Trigonal LiBiO3 from first principles

LiBiO3 was derived from LiNbO3 (R-3c) by relaxing it anew from a structure of space group Cc, then replacing Nb by Bi, then rearranging the Li and Bi atoms into a pattern of space group R32.

How was it computed?
PBEsol: plane-wave DFT (VASP), gave the structure
SevenNet-l3i5: machine-learned potential, relaxed for itself

Computing times, on virtual CPUs of a shared server
Method | k-points | One run
PBEsol (VASP) | 7×7×7 | 4.1 min on 4 CPUs
SevenNet-l3i5 | n/a | 1.6 s on 1 CPU
One run is the wall time to compute the 20-atom cell from scratch, at fixed geometry with those k-points, plus any analysis of its bands, orbitals and charges, which differs between methods.

Spin-orbit coupling is left out of the properties listed below, though the crystal holds Bi.

Where are the atoms?
Trigonal, R32 (No. 155, hexagonal axes), with a = 5.329 Å, c = 28.969 Å
Li 6c (0, 0, 0.4520), 6c (0, 0, 0.3251)
Bi 6c (0, 0, 0.0523), 6c (0, 0, 0.2042)
O 9d (0, 0.7084, 0), 9e (0, 0.6846, 1/2), 18f (0.3565, 0.0081, 0.0851)

Bi has 6 O at 2.11 to 2.17 Å.

What is known of its stability?
At 0 K, SevenNet-l3i5 finds no imaginary vibration in a supercell of 80 atoms. In PBEsol another ordering, of space group R3c, lies 19 meV/atom lower.

What does the calculation predict?
Property | Method and value
Band gap (eV) | PBEsol gives 0.24
Formation energy (eV/atom) | PBEsol gives −1.290, SevenNet-l3i5 gives −1.202
Volume per atom (Å³) | PBEsol gives 11.87, SevenNet-l3i5 gives 12.40
Bulk modulus (GPa) | SevenNet-l3i5 gives 89